Crystal record: PbGeS4 (Cmmm)

PbGeS4 was built from PbGeO4 (Cmmm; itself made from GeO2 by substitution) by replacing O by S.

Method
VASP relaxed the cell in PBE, with PBE PAW potentials (S, Ge_d, Pb_d), a 520 eV cutoff, Gaussian smearing of 0.1 eV. That geometry also served for r2SCAN (VASP). A copy was also relaxed with the machine-learned potential SevenNet-0.

Computing times, on virtual CPUs of a shared server
Method | k-points | One run
PBE (VASP) | 7×7×10 | 3.8 min on 1 CPU
r2SCAN (VASP) | 7×7×10 | 4.7 min on 2 CPUs
SevenNet-0 | n/a | under 1 s on 1 CPU
One run is the wall time to compute the 6-atom cell from scratch, at fixed geometry with those k-points, plus any analysis of its bands, orbitals and charges, which differs between methods.

A machine-learned potential finds that this structure, once disturbed, distorts and gains at least 345 meV per atom. The density of states is a broadened average over interpolated bands, and can be 20% or more from the value at the Fermi level itself. The formation energy's elemental references include the S8 molecule.

Structure
The crystal is orthorhombic (Cmmm). Its primitive cell in extended XYZ format, in Å:
6
Lattice="4.3996 -4.2935 0 4.3996 4.2935 0 0 0 3.7932" pbc="T T T"
S 4.4 1.839 0
S 7.243 0 1.897
S 4.4 -1.839 0
S 1.556 0 1.897
Ge 0 0 0
Pb 4.4 0 1.897

Properties
Method | Formation energy (eV/atom) | Volume per atom (Å³) | Density of states at E_F (states/eV per atom) | Highest phonon at Γ (cm⁻¹)
PBE | 0.127 | 23.88 | 0.45 | 303
SevenNet-0 | 0.056 | 24.45 | n/a | 329
r2SCAN | n/a | n/a | 0.36 | n/a

It has no band gap in PBE, and the states at the Fermi level are mainly S p. Local-orbital PBE in the program SIESTA disagrees on the density of states at E_F, giving 0.68 states/eV per atom.

Stability
At 0 K, PBE finds it unstable, with imaginary vibration at the zone centre (down to 120i cm⁻¹). In PBE it is unstable against its elements.